Relaxed structures: W2Ru5

Biaxial strain was applied to W2Ru5 in the (0001) plane. Positive strain is tensile. Indices refer to the conventional cell of the ordered crystal (R-3m). On the cubic axes of the simpler crystal in which W and Ru aren't told apart, (0001) is of the type {111}. The atoms and the rest of the lattice relaxed, so that the only stress is the imposed one.

W2Ru5 (R-3m), -1.2% biaxial strain in the (0001) plane, relaxed in r2SCAN:
{"group": "R-3m", "cell": {"a": 2.693, "c": 46.988}, "sites": [["Ru", "3b", 0, 0, 0.5], ["Ru", "6c", 0, 0, 0.213], ["Ru", "6c", 0, 0, 0.357], ["W", "6c", 0, 0, 0.0716]]}

W2Ru5 (R-3m), -1.2% biaxial strain in the (0001) plane, relaxed in PBEsol:
{"group": "R-3m", "cell": {"a": 2.68, "c": 46.819}, "sites": [["Ru", "3b", 0, 0, 0.5], ["Ru", "6c", 0, 0, 0.213], ["Ru", "6c", 0, 0, 0.3569], ["W", "6c", 0, 0, 0.0717]]}

W2Ru5 (R-3m), -1.2% biaxial strain in the (0001) plane, relaxed in HSE06:
{"group": "R-3m", "cell": {"a": 2.683, "c": 46.625}, "sites": [["Ru", "3b", 0, 0, 0.5], ["Ru", "6c", 0, 0, 0.2129], ["Ru", "6c", 0, 0, 0.3572], ["W", "6c", 0, 0, 0.0715]]}

W2Ru5 (R-3m), +1.2% biaxial strain in the (0001) plane, relaxed in r2SCAN:
{"group": "R-3m", "cell": {"a": 2.758, "c": 46.272}, "sites": [["Ru", "3b", 0, 0, 0.5], ["Ru", "6c", 0, 0, 0.2133], ["Ru", "6c", 0, 0, 0.3575], ["W", "6c", 0, 0, 0.0715]]}

W2Ru5 (R-3m), +1.2% biaxial strain in the (0001) plane, relaxed in PBEsol:
{"group": "R-3m", "cell": {"a": 2.745, "c": 46.114}, "sites": [["Ru", "3b", 0, 0, 0.5], ["Ru", "6c", 0, 0, 0.2133], ["Ru", "6c", 0, 0, 0.3572], ["W", "6c", 0, 0, 0.0715]]}

W2Ru5 (R-3m), +1.2% biaxial strain in the (0001) plane, relaxed in HSE06:
{"group": "R-3m", "cell": {"a": 2.748, "c": 45.889}, "sites": [["Ru", "3b", 0, 0, 0.5], ["Ru", "6c", 0, 0, 0.2132], ["Ru", "6c", 0, 0, 0.358], ["W", "6c", 0, 0, 0.0714]]}

W2Ru5 (R-3m), +2.4% biaxial strain in the (0001) plane, relaxed in r2SCAN:
{"group": "R-3m", "cell": {"a": 2.791, "c": 45.926}, "sites": [["Ru", "3b", 0, 0, 0.5], ["Ru", "6c", 0, 0, 0.2134], ["Ru", "6c", 0, 0, 0.3578], ["W", "6c", 0, 0, 0.0714]]}

W2Ru5 (R-3m), +2.4% biaxial strain in the (0001) plane, relaxed in PBEsol:
{"group": "R-3m", "cell": {"a": 2.778, "c": 45.772}, "sites": [["Ru", "3b", 0, 0, 0.5], ["Ru", "6c", 0, 0, 0.2134], ["Ru", "6c", 0, 0, 0.3574], ["W", "6c", 0, 0, 0.0715]]}

W2Ru5 (R-3m), +2.4% biaxial strain in the (0001) plane, relaxed in HSE06:
{"group": "R-3m", "cell": {"a": 2.781, "c": 45.588}, "sites": [["Ru", "3b", 0, 0, 0.5], ["Ru", "6c", 0, 0, 0.2133], ["Ru", "6c", 0, 0, 0.3583], ["W", "6c", 0, 0, 0.0714]]}

W2Ru5 (R-3m), +2.4% biaxial strain in the (0001) plane, other dimensions held, relaxed in r2SCAN:
{"group": "R-3m", "cell": {"a": 2.791, "c": 46.629}, "sites": [["Ru", "3b", 0, 0, 0.5], ["Ru", "6c", 0, 0, 0.2134], ["Ru", "6c", 0, 0, 0.3578], ["W", "6c", 0, 0, 0.0714]]}

W2Ru5 (R-3m), +2.4% biaxial strain in the (0001) plane, other dimensions held, relaxed in PBEsol:
{"group": "R-3m", "cell": {"a": 2.778, "c": 46.463}, "sites": [["Ru", "3b", 0, 0, 0.5], ["Ru", "6c", 0, 0, 0.2133], ["Ru", "6c", 0, 0, 0.3574], ["W", "6c", 0, 0, 0.0715]]}

W2Ru5 (R-3m), +2.4% biaxial strain in the (0001) plane, other dimensions held, relaxed in HSE06:
{"group": "R-3m", "cell": {"a": 2.781, "c": 46.239}, "sites": [["Ru", "3b", 0, 0, 0.5], ["Ru", "6c", 0, 0, 0.2132], ["Ru", "6c", 0, 0, 0.3584], ["W", "6c", 0, 0, 0.0714]]}
